Relaxed structures: HfTi2N3

In HfTi2N3, one N atom in 15 (next to 4 Hf and 2 Ti) was replaced by B or O. All runs used one cell of 30 atoms, in which the atoms and the lattice relaxed.

HfTi2N3 (I4/mmm), relaxed in r2SCAN (VASP):
{"group": "I4/mmm", "cell": {"a": 3.078, "c": 13.088}, "sites": [["Hf", "2b", 0, 0, 0.5], ["N", "2a", 0, 0, 0], ["N", "4e", 0, 0, 0.3329], ["Ti", "4e", 0, 0, 0.1749]]}

B substituting for N (next to 4 Hf and 2 Ti) in HfTi2N3 (I4/mmm), 1 in 15, relaxed in r2SCAN (VASP):
{"group": "I4/m", "cell": {"a": 6.925, "c": 13.089}, "sites": [["B", "2a", 0, 0, 0], ["Hf", "2b", 0, 0, 0.5], ["Hf", "8h", 0.0999, 0.3033, 0], ["N", "4e", 0, 0, 0.3318], ["N", "8h", 0.101, 0.2967, 0.5], ["N", "16i", 0.1008, 0.3032, 0.1685], ["Ti", "4e", 0, 0, 0.1687], ["Ti", "16i", 0.1023, 0.3015, 0.3256]]}

B substituting for N (next to 4 Hf and 2 Ti) in HfTi2N3 (I4/mmm), 1 in 15, relaxed in PBEsol (VASP):
{"group": "I4/m", "cell": {"a": 6.881, "c": 12.984}, "sites": [["B", "2a", 0, 0, 0], ["Hf", "2b", 0, 0, 0.5], ["Hf", "8h", 0.1001, 0.3043, 0], ["N", "4e", 0, 0, 0.3313], ["N", "8h", 0.1015, 0.2972, 0.5], ["N", "16i", 0.1007, 0.3025, 0.1691], ["Ti", "4e", 0, 0, 0.1694], ["Ti", "16i", 0.1009, 0.3007, 0.3263]]}

O substituting for N (next to 4 Hf and 2 Ti) in HfTi2N3 (I4/mmm), 1 in 15, relaxed in r2SCAN (VASP):
{"group": "I4/m", "cell": {"a": 6.878, "c": 13.124}, "sites": [["Hf", "2b", 0, 0, 0.5], ["Hf", "8h", 0.1043, 0.3061, 0], ["N", "4e", 0, 0, 0.334], ["N", "8h", 0.1007, 0.3024, 0.5], ["N", "16i", 0.1005, 0.2985, 0.1661], ["O", "2a", 0, 0, 0], ["Ti", "4e", 0, 0, 0.1803], ["Ti", "16i", 0.1006, 0.3019, 0.3247]]}

O substituting for N (next to 4 Hf and 2 Ti) in HfTi2N3 (I4/mmm), 1 in 15, relaxed in PBEsol (VASP):
{"group": "I4/m", "cell": {"a": 6.837, "c": 13.004}, "sites": [["Hf", "2b", 0, 0, 0.5], ["Hf", "8h", 0.1038, 0.3055, 0], ["N", "4e", 0, 0, 0.333], ["N", "8h", 0.1005, 0.3021, 0.5], ["N", "16i", 0.1006, 0.2987, 0.1673], ["O", "2a", 0, 0, 0], ["Ti", "4e", 0, 0, 0.1796], ["Ti", "16i", 0.101, 0.3022, 0.3258]]}
